Crystal record: CsMg2Cu2As3 (Pmmm)

This crystal was built from CsMg2Zn2As3 (Pmmm) by replacing Zn by Cu.

Method
Structure relaxed by r2SCAN in the program VASP. Relaxed separately: PBEsol (VASP) and the machine-learned potential SevenNet-l3i5.

Computing times, on virtual CPUs of a shared Intel Xeon server
Method | k-points | One run
r2SCAN (VASP) | 9×9×4 | not given
r2SCAN (GPAW) | 9×9×4 | 3.6 min on 8 CPUs
PBEsol (VASP) | 9×9×4 | not given
TASK (VASP) | 9×9×4 | not given
HSE06 (VASP) | 5×5×2 | not given
SevenNet-l3i5 | n/a | under 1 s on 1 CPU
One run is the wall time to compute the 8-atom cell from scratch, at fixed geometry with those k-points, plus any analysis of its bands, orbitals and charges, which differs between methods.

The density of states is a broadened average over interpolated bands, and can be 20% or more from the value at the Fermi level itself.

Structure
data_CsMg2Cu2As3
_symmetry_space_group_name_H-M 'Pmmm'
_symmetry_Int_Tables_number 47
_cell_length_a 3.927
_cell_length_b 4.36
_cell_length_c 10.942
_cell_angle_alpha 90
_cell_angle_beta 90
_cell_angle_gamma 90
loop_
_atom_site_label
_atom_site_fract_x
_atom_site_fract_y
_atom_site_fract_z
Mg1 0.5 0 0.3447
Cu1 0 0.5 0.3633
As1 0 0 0.5
As2 0.5 0.5 0.2222
Cs1 0 0 0

Properties
Formation energy (eV/atom): r2SCAN gives −0.420, PBEsol gives −0.297, SevenNet-l3i5 gives −0.308
Volume per atom (Å³): r2SCAN gives 23.42, PBEsol gives 22.65, SevenNet-l3i5 gives 23.92
Bulk modulus (GPa): SevenNet-l3i5 gives 31
Density of states at E_F (states/eV per atom): r2SCAN gives 0.46, PBEsol gives 0.44

It has no band gap in r2SCAN, and the states at the Fermi level are mainly As p and Cu d.

Stability
At 0 K, SevenNet-l3i5 finds it unstable, with imaginary vibration in a supercell of 32 atoms (down to 54i cm⁻¹).